Relaxed structures: Ir5Al6

In Ir5Al6, one Al atom in 18 (12-fold site) was replaced by Zn, Cd or Sn. All runs used one cell of 33 atoms, in which the atoms and the lattice relaxed.

Ir5Al6 (C2/m), relaxed in r2SCAN:
{"group": "C2/m", "cell": {"a": 7.216, "b": 12.684, "c": 4.232, "beta": 125.88}, "sites": [["Al", "4i", 0.2312, 0.5, 0.2314], ["Al", "8j", 0.2405, 0.3377, 0.7404], ["Ir", "2a", 0, 0, 0], ["Ir", "4g", 0, 0.3294, 0], ["Ir", "4h", 0, 0.162, 0.5]]}

Ir5Al6 (C2/m), relaxed in PBEsol:
{"group": "C2/m", "cell": {"a": 7.206, "b": 12.659, "c": 4.227, "beta": 125.9}, "sites": [["Al", "4i", 0.2307, 0.5, 0.231], ["Al", "8j", 0.2397, 0.3385, 0.7396], ["Ir", "2a", 0, 0, 0], ["Ir", "4g", 0, 0.3284, 0], ["Ir", "4h", 0, 0.1621, 0.5]]}

Zn substituting for Al (12-fold site) in Ir5Al6 (C2/m), 1 in 18, relaxed in r2SCAN:
33
Lattice="-4.2278 -5.8455 0 2.1139 2.9227 -6.3538 8.4553 -5.8452 0" pbc="T T T"
Al 2.113 -7.251 -4.28
Al 6.341 -7.255 -4.281
Al 2.127 -4.436 -4.275
Al 6.329 -4.435 -4.295
Ir -0.002 -2.923 -4.293
Ir 4.22 -2.914 -4.307
Ir 8.465 -2.928 -4.3
Al 2.114 -1.408 -4.283
Al 2.113 1.41 -4.284
Ir 4.229 -5.867 -4.152
Ir 0 -5.837 -4.195
Ir 8.453 -5.846 -4.196
Ir 6.339 -8.769 -2.157
Ir 2.114 -2.914 -2.158
Ir 6.343 -2.944 -2.202
Al 4.227 -10.178 -2.073
Al 4.215 -7.358 -2.058
Ir 6.351 -5.851 -2.054
Ir -2.116 -5.846 -2.061
Al 0 -4.33 -2.071
Al 4.227 -4.328 -2.074
Al -0.001 -1.513 -2.07
Al 4.241 -1.513 -2.079
Ir 2.106 -5.837 -2.047
Ir 4.228 -11.685 0
Al 2.093 -10.104 0
Zn 2.119 -7.472 0
Al 6.339 -7.414 0
Ir -0.016 -5.828 0
Ir 4.244 -5.818 0
Al -2.096 -4.279 0
Al 2.116 -4.276 0
Al 2.113 -1.565 0

Zn substituting for Al (12-fold site) in Ir5Al6 (C2/m), 1 in 18, relaxed in PBEsol:
33
Lattice="-4.2236 -5.8355 0 2.1118 2.9178 -6.3385 8.4466 -5.8351 0" pbc="T T T"
Al 2.111 -7.234 -4.279
Al 6.334 -7.238 -4.28
Al 2.126 -4.434 -4.279
Al 6.321 -4.434 -4.3
Ir -0.002 -2.919 -4.281
Ir 4.216 -2.911 -4.296
Ir 8.456 -2.922 -4.288
Al 2.112 -1.401 -4.283
Al 2.11 1.403 -4.285
Ir 0 -5.828 -4.173
Ir 8.444 -5.836 -4.174
Ir 4.225 -5.856 -4.13
Ir 6.332 -8.754 -2.164
Ir 2.112 -2.91 -2.166
Ir 6.337 -2.938 -2.208
Al 4.223 -10.156 -2.058
Ir -2.114 -5.836 -2.057
Ir 6.344 -5.84 -2.05
Al 0.001 -4.318 -2.055
Al 4.223 -4.316 -2.059
Al -0.001 -1.515 -2.054
Al 4.237 -1.516 -2.06
Al 4.21 -7.352 -2.039
Ir 2.104 -5.828 -2.043
Ir 4.223 -11.664 0
Al 2.093 -10.079 0
Zn 2.117 -7.458 0
Al 6.334 -7.403 0
Ir -0.015 -5.819 0
Ir 4.24 -5.808 0
Al -2.096 -4.269 0
Al 2.114 -4.267 0
Al 2.111 -1.565 0

Cd substituting for Al (12-fold site) in Ir5Al6 (C2/m), 1 in 18, relaxed in r2SCAN:
33
Lattice="-4.2268 -5.8688 0 2.1134 2.9344 -6.4019 8.4618 -5.8747 0" pbc="T T T"
Al 2.12 -7.273 -4.321
Al 6.35 -7.303 -4.309
Al 6.335 -4.471 -4.336
Al 2.129 -4.43 -4.282
Ir 8.48 -2.962 -4.331
Ir -0.004 -2.93 -4.324
Ir 4.216 -2.894 -4.313
Al 2.112 -1.404 -4.31
Al 2.114 1.419 -4.311
Ir 8.457 -5.879 -4.232
Ir 0.004 -5.845 -4.234
Ir 4.24 -5.929 -4.109
Ir 6.353 -2.995 -2.293
Ir 6.344 -8.813 -2.17
Ir 2.117 -2.911 -2.168
Al 4.236 -10.237 -2.093
Al 4.222 -7.405 -2.066
Ir -2.117 -5.864 -2.078
Ir 6.367 -5.897 -2.07
Ir 2.102 -5.828 -2.089
Al -0.002 -4.338 -2.092
Al 4.234 -4.339 -2.081
Al 0.001 -1.515 -2.091
Al 4.242 -1.496 -2.12
Al 2.124 -10.232 0
Cd 2.095 -7.563 0
Al 6.349 -7.451 0
Ir -4.216 -5.869 0
Ir -0.05 -5.808 0
Ir 4.271 -5.821 0
Al -2.11 -4.286 0
Al 2.118 -4.289 0
Al 2.123 -1.568 0

Cd substituting for Al (12-fold site) in Ir5Al6 (C2/m), 1 in 18, relaxed in PBEsol:
33
Lattice="-4.2223 -5.8576 0 2.1112 2.9288 -6.3847 8.4519 -5.8628 0" pbc="T T T"
Al 2.117 -7.254 -4.322
Al 6.342 -7.284 -4.307
Al 6.325 -4.468 -4.342
Al 2.129 -4.428 -4.287
Ir 8.469 -2.955 -4.319
Ir -0.003 -2.925 -4.312
Ir 4.211 -2.889 -4.301
Al 2.11 -1.396 -4.309
Al 2.111 1.412 -4.31
Ir 8.447 -5.867 -4.208
Ir 0.004 -5.835 -4.21
Ir 4.234 -5.916 -4.086
Ir 6.345 -2.987 -2.299
Ir 6.335 -8.795 -2.177
Ir 2.115 -2.906 -2.175
Al 4.23 -10.213 -2.078
Ir -2.114 -5.854 -2.073
Ir 6.358 -5.884 -2.066
Ir 2.1 -5.818 -2.084
Al -0.001 -4.325 -2.076
Al 4.229 -4.325 -2.063
Al 0 -1.517 -2.074
Al 4.24 -1.499 -2.098
Al 4.214 -7.397 -2.043
Al 2.122 -10.2 0
Cd 2.093 -7.549 0
Al 6.344 -7.437 0
Ir -4.212 -5.857 0
Ir -0.049 -5.8 0
Ir 4.265 -5.81 0
Al -2.111 -4.275 0
Al 2.115 -4.281 0
Al 2.12 -1.569 0

Sn substituting for Al (12-fold site) in Ir5Al6 (C2/m), 1 in 18, relaxed in r2SCAN:
33
Lattice="-4.2358 -5.8749 0 2.1179 2.9374 -6.39 8.4731 -5.8761 0" pbc="T T T"
Al 2.119 -7.27 -4.347
Al 6.361 -7.298 -4.315
Al 6.375 -4.476 -4.315
Al 2.098 -4.435 -4.281
Ir 8.485 -2.951 -4.313
Ir -0.006 -2.93 -4.315
Ir 4.228 -2.906 -4.29
Al 2.113 -1.399 -4.327
Al 2.117 1.418 -4.314
Ir -0.004 -5.856 -4.209
Ir 0.002 -0.002 -4.208
Ir 4.242 -5.898 -4.128
Ir 6.36 -2.961 -2.262
Ir -2.116 -2.939 -2.182
Ir 2.114 -2.919 -2.181
Al 4.243 -10.235 -2.075
Al 4.257 -7.413 -2.075
Ir -2.124 -5.868 -2.075
Ir 6.367 -5.888 -2.077
Ir 2.11 -5.843 -2.1
Al -0.005 -4.336 -2.064
Al 0 -1.52 -2.076
Al 4.216 -1.498 -2.109
Al 4.237 -4.333 -2.043
Sn 2.113 -7.539 0
Al 6.345 -7.463 0
Ir -4.229 -5.874 0
Ir -0.013 -5.859 0
Ir 4.241 -5.868 0
Al 6.345 -4.412 0
Al -2.11 -4.292 0
Al 2.121 -4.263 0
Al 2.135 -1.564 0

Sn substituting for Al (12-fold site) in Ir5Al6 (C2/m), 1 in 18, relaxed in PBEsol:
33
Lattice="-4.231 -5.863 0 2.1155 2.9315 -6.3783 8.4637 -5.8643 0" pbc="T T T"
Al 2.117 -7.25 -4.348
Al 6.353 -7.278 -4.318
Al 6.367 -4.471 -4.316
Al 2.097 -4.43 -4.282
Ir -0.006 -2.924 -4.307
Ir 4.225 -2.899 -4.283
Ir 8.474 -2.945 -4.305
Al 2.11 -1.392 -4.327
Al 2.115 1.41 -4.316
Ir -0.003 -5.845 -4.19
Ir 0.002 -0.002 -4.187
Ir 4.237 -5.885 -4.109
Ir 6.352 -2.953 -2.269
Ir -2.114 -2.933 -2.191
Ir 2.112 -2.913 -2.189
Al 4.238 -10.209 -2.06
Al 4.252 -7.403 -2.062
Ir -2.121 -5.856 -2.071
Ir 6.359 -5.877 -2.073
Ir 2.109 -5.83 -2.095
Al -0.005 -4.324 -2.051
Al 0 -1.521 -2.062
Al 4.212 -1.499 -2.096
Al 4.233 -4.319 -2.03
Sn 2.108 -7.527 0
Al 6.343 -7.451 0
Ir -4.223 -5.862 0
Ir 4.237 -5.858 0
Ir -0.015 -5.848 0
Al 6.342 -4.399 0
Al -2.11 -4.28 0
Al 2.116 -4.254 0
Al 2.131 -1.565 0
